Relaxed structures: MgCu2SnSe4

In MgCu2SnSe4, one Se atom in 16 was replaced by S or As. All runs used one cell of 32 atoms, in which the atoms and the lattice relaxed.

MgCu2SnSe4 (I-4), relaxed in r2SCAN+D3(BJ)-ATM:
{"group": "I-4", "cell": {"a": 5.732, "c": 11.535}, "sites": [["Cu", "2a", 0, 0, 0], ["Cu", "2d", 0, 0.5, 0.75], ["Mg", "2b", 0, 0, 0.5], ["Se", "8g", 0.2266, 0.2502, 0.8762], ["Sn", "2c", 0, 0.5, 0.25]]}

MgCu2SnSe4 (I-4), relaxed in HSE06:
{"group": "I-4", "cell": {"a": 5.783, "c": 11.632}, "sites": [["Cu", "2a", 0, 0, 0], ["Cu", "2d", 0, 0.5, 0.75], ["Mg", "2b", 0, 0, 0.5], ["Se", "8g", 0.2332, 0.2477, 0.8752], ["Sn", "2c", 0, 0.5, 0.25]]}

MgCu2SnSe4 (I-4), relaxed in CAM-B3LYP+SOC:
{"group": "I-4", "cell": {"a": 5.801, "c": 11.669}, "sites": [["Cu", "2a", 0, 0, 0], ["Cu", "2d", 0, 0.5, 0.75], ["Mg", "2b", 0, 0, 0.5], ["Se", "8g", 0.2382, 0.2474, 0.875], ["Sn", "2c", 0, 0.5, 0.25]]}

S substituting for Se in MgCu2SnSe4 (I-4), 1 in 16, relaxed in r2SCAN:
32
Lattice="5.747 -5.7399 -0.0017 -5.7392 -5.732 -0.0018 5.743 -0.0074 -11.5503" pbc="T T T"
Cu 5.751 -5.718 -11.549
Mg 2.893 -2.87 -11.538
Se 4.316 -10.175 -10.15
Se 1.45 -7.03 -10.125
Se 7.186 -7.037 -10.126
Se 4.321 -4.433 -10.084
Sn 5.748 -8.612 -8.671
Cu 8.623 -5.734 -8.667
Cu 2.877 -5.75 -8.635
Sn 5.766 -2.853 -8.634
Se 4.17 -7.213 -7.187
Se 1.551 -4.312 -7.191
Se 7.335 -4.307 -7.185
Se 4.177 -1.416 -7.189
Mg 5.738 -5.745 -5.788
Cu 2.866 -2.866 -5.78
Cu 2.968 -8.702 -5.681
Mg -0.048 -5.679 -5.712
Se 1.457 -7.298 -4.375
S -1.461 -4.221 -4.318
Se 4.312 -4.166 -4.348
Se 1.424 -1.572 -4.348
Cu -0.092 -2.951 -2.988
Cu 0.015 -8.579 -2.906
Sn -2.867 -5.713 -2.913
Sn 2.876 -5.741 -2.893
Se 4.457 -7.194 -1.463
Se 1.293 -4.289 -1.464
Se 1.321 -10.017 -1.446
Se -1.293 -7.14 -1.449
Mg 2.869 -2.858 -0.025
Cu 0.008 -0.005 -0.027

S substituting for Se in MgCu2SnSe4 (I-4), 1 in 16, relaxed in PBEsol:
32
Lattice="5.7185 -5.7089 -0.003 -5.7081 -5.6985 -0.001 5.7153 -0.0092 -11.4774" pbc="T T T"
Cu 5.723 -5.685 -11.477
Mg 2.884 -2.856 -11.462
Se 4.295 -10.151 -10.09
Se 1.451 -6.962 -10.066
Se 7.156 -6.968 -10.068
Se 4.3 -4.441 -10.02
Sn 5.724 -8.566 -8.618
Cu 2.867 -5.722 -8.58
Cu 8.583 -5.705 -8.615
Sn 5.74 -2.838 -8.577
Se 4.12 -7.175 -7.138
Se 1.576 -4.296 -7.143
Se 7.331 -4.292 -7.137
Se 4.128 -1.405 -7.139
Mg 5.708 -5.715 -5.753
Mg -0.05 -5.64 -5.67
Cu 2.851 -2.853 -5.744
Cu 2.952 -8.655 -5.647
Se 1.449 -7.286 -4.357
S -1.452 -4.165 -4.29
Se 4.295 -4.113 -4.324
Se 1.411 -1.595 -4.325
Cu -0.09 -2.934 -2.969
Cu 0.019 -8.527 -2.89
Sn -2.855 -5.679 -2.893
Sn 2.864 -5.71 -2.875
Se 4.468 -7.16 -1.453
Se 1.257 -4.26 -1.455
Se 1.284 -9.953 -1.432
Se -1.254 -7.102 -1.438
Mg 2.857 -2.844 -0.026
Cu 0.009 -0.006 -0.028

S substituting for Se in MgCu2SnSe4 (I-4), 1 in 16, relaxed in r2SCAN+D3(BJ)-ATM:
32
Lattice="5.7214 -5.7135 -0.0016 -5.7132 -5.7053 -0.0019 5.7171 -0.0076 -11.4993" pbc="T T T"
Cu 5.725 -5.689 -11.498
Mg 2.881 -2.857 -11.486
Se 4.295 -10.13 -10.107
Se 1.446 -6.996 -10.083
Se 7.155 -7.003 -10.083
Se 4.3 -4.414 -10.039
Sn 5.723 -8.573 -8.633
Cu 2.865 -5.724 -8.596
Cu 8.585 -5.707 -8.63
Sn 5.74 -2.839 -8.596
Se 4.149 -7.179 -7.154
Se 1.545 -4.295 -7.158
Se 7.303 -4.289 -7.152
Se 4.157 -1.407 -7.156
Mg 5.711 -5.718 -5.763
Cu 2.853 -2.854 -5.755
Cu 2.955 -8.663 -5.656
Mg -0.049 -5.652 -5.685
Se 1.45 -7.266 -4.36
S -1.454 -4.202 -4.298
Se 4.295 -4.145 -4.33
Se 1.414 -1.566 -4.33
Cu -0.091 -2.938 -2.976
Cu 0.016 -8.538 -2.894
Sn -2.856 -5.687 -2.899
Sn 2.864 -5.715 -2.88
Se 4.44 -7.163 -1.456
Se 1.286 -4.266 -1.457
Se 1.314 -9.967 -1.438
Se -1.285 -7.108 -1.441
Mg 2.857 -2.845 -0.025
Cu 0.008 -0.005 -0.028

S substituting for Se in MgCu2SnSe4 (I-4), 1 in 16, relaxed in HSE06:
32
Lattice="5.7719 -5.7664 -0.0008 -5.7645 -5.759 -0.0027 5.7663 -0.0072 -11.5972" pbc="T T T"
Cu 5.774 -5.745 -11.594
Mg 2.903 -2.883 -11.587
Se 4.346 -10.185 -10.18
Se 1.442 -7.098 -10.157
Se 7.202 -7.107 -10.156
Se 4.349 -4.417 -10.117
Sn 5.771 -8.653 -8.704
Cu 2.888 -5.775 -8.67
Cu 8.659 -5.76 -8.703
Sn 5.788 -2.866 -8.672
Se 4.222 -7.256 -7.226
Se 1.519 -4.321 -7.229
Se 7.328 -4.312 -7.227
Se 4.23 -1.435 -7.23
Mg 5.764 -5.771 -5.812
Cu 2.88 -2.881 -5.806
Cu 2.972 -8.736 -5.706
Mg -0.053 -5.708 -5.736
Se 1.47 -7.295 -4.382
Se 4.319 -4.223 -4.358
Se 1.446 -1.54 -4.358
S -1.483 -4.283 -4.325
Cu -0.087 -2.961 -2.992
Cu 0.013 -8.623 -2.919
Sn 2.888 -5.767 -2.906
Sn -2.877 -5.744 -2.925
Se 1.365 -10.077 -1.464
Se -1.333 -7.164 -1.464
Se 4.44 -7.212 -1.477
Se 1.336 -4.322 -1.477
Cu 5.781 -5.77 -0.028
Mg 2.882 -2.872 -0.022

S substituting for Se in MgCu2SnSe4 (I-4), 1 in 16, relaxed in CAM-B3LYP+SOC:
32
Lattice="5.7895 -5.785 -0.0005 -5.7823 -5.7779 -0.0031 5.7833 -0.0071 -11.6306" pbc="T T T"
Cu 5.79 -5.766 -11.626
Mg 2.909 -2.892 -11.623
Se 4.361 -10.189 -10.205
Se 7.222 -7.16 -10.182
Se 1.443 -7.149 -10.182
Se 4.361 -4.404 -10.147
Sn 5.788 -8.68 -8.727
Cu 2.894 -5.793 -8.696
Cu 8.685 -5.78 -8.73
Sn 5.802 -2.877 -8.7
Se 1.496 -4.331 -7.252
Se 7.32 -4.326 -7.254
Se 4.271 -1.442 -7.256
Se 4.264 -7.277 -7.249
Mg 5.783 -5.788 -5.827
Mg -0.052 -5.73 -5.756
Cu 2.891 -2.89 -5.823
Cu 2.974 -8.76 -5.728
Se 1.473 -7.291 -4.387
Se 4.329 -4.265 -4.367
Se 1.456 -1.515 -4.369
S -1.489 -4.324 -4.337
Cu -0.083 -2.969 -2.992
Cu 0.011 -8.654 -2.927
Sn -2.884 -5.764 -2.935
Sn 2.896 -5.786 -2.913
Se 1.399 -10.115 -1.474
Se -1.365 -7.186 -1.473
Se 4.424 -7.232 -1.481
Se 1.368 -4.339 -1.48
Mg 2.892 -2.88 -0.021
Cu 0.01 -0.003 -0.025

As substituting for Se in MgCu2SnSe4 (I-4), 1 in 16, relaxed in r2SCAN:
32
Lattice="5.7185 -5.7157 -0.0072 -5.7505 -5.7478 0.0059 5.7476 0.0148 -11.6773" pbc="T T T"
Cu 5.711 -11.445 -11.664
Se 4.295 -4.437 -10.265
Se 4.267 -10.158 -10.214
Se 1.411 -7.044 -10.218
Se 7.156 -7.011 -10.214
Sn 5.717 -8.59 -8.758
Cu 2.862 -5.723 -8.789
Sn 5.716 -2.876 -8.769
Cu 8.586 -5.708 -8.744
Se 4.155 -7.132 -7.296
Se 1.593 -4.295 -7.299
Se 7.298 -4.274 -7.268
Se 4.164 -1.441 -7.284
Mg -0.008 -5.726 -5.869
Cu 2.875 -8.591 -5.82
Mg 5.749 -5.743 -5.811
Cu 2.839 -2.838 -5.817
Se 1.403 -7.324 -4.38
Se 4.288 -4.163 -4.393
As -1.362 -4.059 -4.436
Se 1.447 -1.558 -4.325
Sn -2.784 -5.634 -2.993
Cu -0.018 -8.611 -2.9
Sn 2.852 -5.73 -2.931
Cu -0.046 -2.88 -2.9
Se -1.339 -7.177 -1.459
Se 1.269 -10.064 -1.45
Se 4.403 -7.145 -1.42
Se 1.283 -4.314 -1.44
Mg 2.802 -8.601 -0.02
Cu -0.022 -5.768 -0.021
Mg 2.858 -2.851 -0.018

As substituting for Se in MgCu2SnSe4 (I-4), 1 in 16, relaxed in PBEsol:
32
Lattice="5.6808 -5.6799 -0.0058 -5.7155 -5.7146 0.0028 5.7066 0.0144 -11.6163" pbc="T T T"
Cu 5.666 -11.377 -11.602
Se 4.227 -10.128 -10.165
Se 1.397 -6.974 -10.167
Se 7.108 -6.938 -10.161
Se 4.254 -4.442 -10.224
Sn 5.672 -8.539 -8.71
Cu 2.836 -5.683 -8.749
Cu 8.526 -5.672 -8.696
Sn 5.67 -2.865 -8.724
Se 4.095 -7.074 -7.256
Se 1.608 -4.274 -7.253
Se 7.279 -4.249 -7.224
Se 4.103 -1.428 -7.242
Cu 2.848 -8.524 -5.81
Mg -0.01 -5.7 -5.838
Mg 5.715 -5.711 -5.776
Cu 2.821 -2.824 -5.788
Se 1.39 -7.316 -4.359
Se 4.265 -4.108 -4.375
As -1.351 -3.999 -4.424
Se 1.438 -1.581 -4.298
Sn -2.763 -5.599 -2.984
Cu -0.022 -8.566 -2.891
Sn 2.831 -5.696 -2.917
Cu -0.039 -2.855 -2.873
Se -1.303 -7.139 -1.454
Se 1.229 -10.007 -1.445
Se 4.402 -7.106 -1.407
Se 1.242 -4.284 -1.427
Mg 2.775 -8.549 -0.023
Cu -0.021 -5.737 -0.022
Mg 2.838 -2.832 -0.016

As substituting for Se in MgCu2SnSe4 (I-4), 1 in 16, relaxed in r2SCAN+D3(BJ)-ATM:
32
Lattice="5.6931 -5.6911 -0.0066 -5.7227 -5.7207 0.0054 5.7198 0.0136 -11.625" pbc="T T T"
Cu 5.685 -11.395 -11.611
Se 4.245 -10.114 -10.169
Se 1.405 -7.012 -10.173
Se 7.125 -6.979 -10.168
Se 4.272 -4.418 -10.224
Cu 2.849 -5.696 -8.753
Sn 5.69 -8.552 -8.717
Cu 8.547 -5.684 -8.702
Sn 5.687 -2.866 -8.729
Se 4.135 -7.095 -7.264
Se 1.588 -4.278 -7.265
Se 7.266 -4.257 -7.233
Se 4.143 -1.433 -7.248
Cu 2.864 -8.549 -5.798
Mg -0.005 -5.701 -5.841
Mg 5.725 -5.72 -5.784
Cu 2.825 -2.825 -5.791
Se 1.397 -7.293 -4.362
Se 4.271 -4.144 -4.376
As -1.351 -4.038 -4.421
Se 1.44 -1.553 -4.304
Sn -2.765 -5.607 -2.982
Cu -0.017 -8.574 -2.889
Sn 2.839 -5.705 -2.919
Cu -0.043 -2.864 -2.883
Se -1.331 -7.148 -1.452
Se 1.263 -10.02 -1.444
Se 4.383 -7.115 -1.412
Se 1.276 -4.293 -1.431
Mg 2.787 -8.563 -0.021
Cu -0.02 -5.745 -0.021
Mg 2.845 -2.839 -0.017

As substituting for Se in MgCu2SnSe4 (I-4), 1 in 16, relaxed in HSE06:
32
Lattice="5.7093 -5.7262 -0.0205 -5.7735 -5.7905 0.0011 5.7632 0.0125 -11.7582" pbc="T T T"
Cu 5.701 -11.484 -11.752
Se 4.259 -10.164 -10.287
Se 1.396 -7.128 -10.284
Se 7.149 -7.079 -10.29
Se 4.322 -4.428 -10.324
Cu 2.859 -5.752 -8.863
Sn 5.71 -8.626 -8.847
Cu 8.595 -5.731 -8.82
Sn 5.734 -2.892 -8.84
Se 4.193 -7.179 -7.369
Se 1.55 -4.316 -7.365
Se 4.203 -1.483 -7.353
Se 7.276 -4.287 -7.334
Mg -0.042 -5.766 -5.955
Cu 2.854 -8.606 -5.899
Mg 5.743 -5.761 -5.866
Cu 2.827 -2.857 -5.858
Se 1.41 -7.326 -4.406
Se 4.275 -4.216 -4.42
As -1.385 -4.113 -4.436
Se 1.451 -1.535 -4.346
Sn -2.822 -5.692 -3.005
Sn 2.846 -5.746 -2.958
Cu -0.042 -8.659 -2.926
Cu -0.073 -2.875 -2.916
Se 1.279 -10.114 -1.475
Se -1.388 -7.21 -1.485
Se 1.293 -4.342 -1.48
Se 4.358 -7.142 -1.437
Mg 2.789 -8.637 -0.034
Cu -0.034 -5.803 -0.038
Mg 2.843 -2.858 -0.038
